Pt2Ni2AgRu3 (I4mm)

This crystal was built from PtNiCu2 (P4mm) by replacing 75% of the Cu by Ru in an ordered pattern, then replacing Cu by Ag.

We optimised the atoms and lattice with plane-wave r2SCAN in our DFT code, keeping the symmetry. We then ran MS0 (VASP) on the result. For comparison we relaxed it with the hybrid HSE06 (our DFT code) and the machine-learned potential SevenNet-0.

Computing times, on virtual CPUs of a shared AMD EPYC server
Method | k-points | One run
r2SCAN (our DFT code) | 9×9×9 | 2.1 min on 1 CPU
r2SCAN (VASP) | 9×9×9 | not given
MS0 (VASP) | 9×9×9 | not given
r2SCAN (our DFT code, second run) | 9×9×9 | 94 s on 1 CPU
HSE06 (our DFT code) | 7×7×7 | 71 s on 8 CPUs
HISS (our DFT code) | 7×7×7 | 1.7 min on 6 CPUs
SevenNet-0 | n/a | under 1 s on 1 CPU
One run is the wall time to compute the 8-atom cell from scratch, at fixed geometry with those k-points, plus any analysis of its bands, orbitals and charges, which differs between methods.

The properties listed below are for a state with no moment on Ni. HSE06 tends to make a metal's bands too wide and its moments too large, so a GGA is often nearer to measurement. MS0 is the first meta-GGA “made simple”. The density of states is a broadened average over interpolated bands, and can be 20% or more from the value at the Fermi level itself.

Property | r2SCAN | HSE06 | SevenNet-0 | MS0
Formation energy (eV/atom) | 0.254 | 0.340 | 0.283 | n/a
Volume per atom (Å³) | 13.63 | 13.47 | 14.12 | n/a
Density of states at E_F (states/eV per atom) | 1.49 | 0.91 | n/a | 1.36

It has no band gap in r2SCAN, and the states at the Fermi level are mainly Ru d and Ni d. It has none in HSE06 or HISS either.

At 0 K, SevenNet-0 finds it unstable, with imaginary vibration at the zone centre (down to 132i cm⁻¹). In r2SCAN it is unstable against its elements.

The crystal is tetragonal (I4mm). Its primitive cell in POSCAR format:
Pt2Ni2AgRu3
1.0
-2.7118 2.7118 0
-2.7118 -2.7118 0
2.7118 0 7.4112
Ni Ru Ag Pt
2 3 1 2
Direct
0.007 0.007 0.0141
0.507 0.507 0.0141
0.2582 0.2582 0.5163
0.7582 0.7582 0.5163
0.8806 0.3806 0.7611
0.3897 0.8897 0.7794
0.1302 0.6302 0.2604
0.6256 0.1256 0.2513